Relaxed structures: Mg2V3O8

Biaxial strain was applied to Mg2V3O8 in the (001) plane. Positive strain is tensile. Indices refer to the conventional cell of the ordered crystal (C2/m). The atoms and the rest of the lattice relaxed, so that the only stress is the imposed one.

Mg2V3O8 (C2/m), spin-polarized, relaxed in HSE06 (VASP):
{"group": "C2/m", "cell": {"a": 10.559, "b": 5.706, "c": 4.772, "beta": 112.28}, "sites": [["Mg", "4i", 0.2339, 0.5, 0.1653], ["O", "4i", 0.1032, 0, 0.4029], ["O", "4i", 0.1129, 0.5, 0.4144], ["O", "8j", 0.1148, 0.2319, 0.8936], ["V", "2a", 0, 0, 0], ["V", "4h", 0, 0.293, 0.5]]}

Mg2V3O8 (C2/m), spin-polarized, relaxed in PBEsol (VASP):
{"group": "C2/m", "cell": {"a": 10.521, "b": 5.684, "c": 4.764, "beta": 111.91}, "sites": [["Mg", "4i", 0.234, 0.5, 0.1659], ["O", "4i", 0.1035, 0, 0.4095], ["O", "4i", 0.1149, 0.5, 0.4174], ["O", "8j", 0.1148, 0.2308, 0.9004], ["V", "2a", 0, 0, 0], ["V", "4h", 0, 0.2891, 0.5]]}

Mg2V3O8 (C2/m), -3% biaxial strain in the (001) plane, spin-polarized, relaxed in HSE06 (VASP):
{"group": "C2/m", "cell": {"a": 10.241, "b": 5.534, "c": 4.843, "beta": 109.48}, "sites": [["Mg", "4i", 0.2323, 0.5, 0.155], ["O", "4i", 0.1031, 0, 0.3897], ["O", "4i", 0.1152, 0.5, 0.4072], ["O", "8j", 0.1151, 0.2356, 0.8817], ["V", "2a", 0, 0, 0], ["V", "4h", 0, 0.2884, 0.5]]}

Mg2V3O8 (C2/m), -3% biaxial strain in the (001) plane, spin-polarized, relaxed in PBEsol (VASP):
{"group": "C2/m", "cell": {"a": 10.206, "b": 5.514, "c": 4.831, "beta": 109.68}, "sites": [["Mg", "4i", 0.2344, 0.5, 0.1624], ["O", "4i", 0.1048, 0, 0.403], ["O", "4i", 0.1178, 0.5, 0.414], ["O", "8j", 0.1145, 0.235, 0.8929], ["V", "2a", 0, 0, 0], ["V", "4h", 0, 0.2845, 0.5]]}

Mg2V3O8 (C2/m), -3% biaxial strain in the (001) plane, spin-polarized, relaxed in r2SCAN (VASP):
{"group": "C2/m", "cell": {"a": 10.235, "b": 5.55, "c": 4.859, "beta": 109.64}, "sites": [["Mg", "4i", 0.2325, 0.5, 0.1556], ["O", "4i", 0.1041, 0, 0.3919], ["O", "4i", 0.1164, 0.5, 0.4072], ["O", "8j", 0.1157, 0.2359, 0.8833], ["V", "2a", 0, 0, 0], ["V", "4h", 0, 0.2872, 0.5]]}

Mg2V3O8 (C2/m), +1.5% biaxial strain in the (001) plane, spin-polarized, relaxed in HSE06 (VASP):
{"group": "C2/m", "cell": {"a": 10.715, "b": 5.791, "c": 4.747, "beta": 113.36}, "sites": [["Mg", "4i", 0.2333, 0.5, 0.1664], ["O", "4i", 0.1031, 0, 0.4073], ["O", "4i", 0.1119, 0.5, 0.4178], ["O", "8j", 0.1146, 0.2307, 0.898], ["V", "2a", 0, 0, 0], ["V", "4h", 0, 0.295, 0.5]]}

Mg2V3O8 (C2/m), +1.5% biaxial strain in the (001) plane, spin-polarized, relaxed in PBEsol (VASP):
{"group": "C2/m", "cell": {"a": 10.679, "b": 5.77, "c": 4.738, "beta": 112.98}, "sites": [["Mg", "4i", 0.2332, 0.5, 0.1661], ["O", "4i", 0.1031, 0, 0.4118], ["O", "4i", 0.1135, 0.5, 0.4194], ["O", "8j", 0.1148, 0.2295, 0.9033], ["V", "2a", 0, 0, 0], ["V", "4h", 0, 0.2915, 0.5]]}

Mg2V3O8 (C2/m), +1.5% biaxial strain in the (001) plane, spin-polarized, relaxed in r2SCAN (VASP):
{"group": "C2/m", "cell": {"a": 10.71, "b": 5.808, "c": 4.758, "beta": 113.36}, "sites": [["Mg", "4i", 0.2331, 0.5, 0.1659], ["O", "4i", 0.1037, 0, 0.4092], ["O", "4i", 0.113, 0.5, 0.417], ["O", "8j", 0.1154, 0.2306, 0.8997], ["V", "2a", 0, 0, 0], ["V", "4h", 0, 0.2937, 0.5]]}

Mg2V3O8 (C2/m), +3% biaxial strain in the (001) plane, spin-polarized, relaxed in HSE06 (VASP):
{"group": "C2/m", "cell": {"a": 10.875, "b": 5.877, "c": 4.725, "beta": 114.45}, "sites": [["Mg", "4i", 0.2319, 0.5, 0.1669], ["O", "4i", 0.1031, 0, 0.4115], ["O", "4i", 0.111, 0.5, 0.4221], ["O", "8j", 0.1141, 0.23, 0.9025], ["V", "2a", 0, 0, 0], ["V", "4h", 0, 0.2971, 0.5]]}

Mg2V3O8 (C2/m), +3% biaxial strain in the (001) plane, spin-polarized, relaxed in PBEsol (VASP):
{"group": "C2/m", "cell": {"a": 10.838, "b": 5.855, "c": 4.718, "beta": 114.01}, "sites": [["Mg", "4i", 0.2318, 0.5, 0.1657], ["O", "4i", 0.103, 0, 0.4146], ["O", "4i", 0.1123, 0.5, 0.422], ["O", "8j", 0.1145, 0.2286, 0.9062], ["V", "2a", 0, 0, 0], ["V", "4h", 0, 0.2938, 0.5]]}

Mg2V3O8 (C2/m), +3% biaxial strain in the (001) plane, spin-polarized, relaxed in r2SCAN (VASP):
{"group": "C2/m", "cell": {"a": 10.869, "b": 5.894, "c": 4.735, "beta": 114.4}, "sites": [["Mg", "4i", 0.2316, 0.5, 0.1664], ["O", "4i", 0.1035, 0, 0.4135], ["O", "4i", 0.1121, 0.5, 0.421], ["O", "8j", 0.115, 0.2298, 0.9042], ["V", "2a", 0, 0, 0], ["V", "4h", 0, 0.2956, 0.5]]}

Mg2V3O8 (C2/m), +3% biaxial strain in the (001) plane, other dimensions held, spin-polarized, relaxed in HSE06 (VASP):
{"group": "C2/m", "cell": {"a": 10.873, "b": 5.877, "c": 4.793, "beta": 112.81}, "sites": [["Mg", "4i", 0.2338, 0.5, 0.1671], ["O", "4i", 0.1018, 0, 0.4015], ["O", "4i", 0.1091, 0.5, 0.4136], ["O", "8j", 0.1136, 0.2302, 0.8918], ["V", "2a", 0, 0, 0], ["V", "4h", 0, 0.2963, 0.5]]}

Mg2V3O8 (C2/m), +3% biaxial strain in the (001) plane, other dimensions held, spin-polarized, relaxed in PBEsol (VASP):
{"group": "C2/m", "cell": {"a": 10.837, "b": 5.855, "c": 4.784, "beta": 112.5}, "sites": [["Mg", "4i", 0.2335, 0.5, 0.1665], ["O", "4i", 0.1019, 0, 0.405], ["O", "4i", 0.1106, 0.5, 0.4143], ["O", "8j", 0.1139, 0.2292, 0.8958], ["V", "2a", 0, 0, 0], ["V", "4h", 0, 0.2931, 0.5]]}

Mg2V3O8 (C2/m), +3% biaxial strain in the (001) plane, other dimensions held, spin-polarized, relaxed in r2SCAN (VASP):
{"group": "C2/m", "cell": {"a": 10.868, "b": 5.894, "c": 4.806, "beta": 112.8}, "sites": [["Mg", "4i", 0.2335, 0.5, 0.1667], ["O", "4i", 0.1022, 0, 0.4037], ["O", "4i", 0.1102, 0.5, 0.4126], ["O", "8j", 0.1144, 0.2301, 0.8935], ["V", "2a", 0, 0, 0], ["V", "4h", 0, 0.2946, 0.5]]}
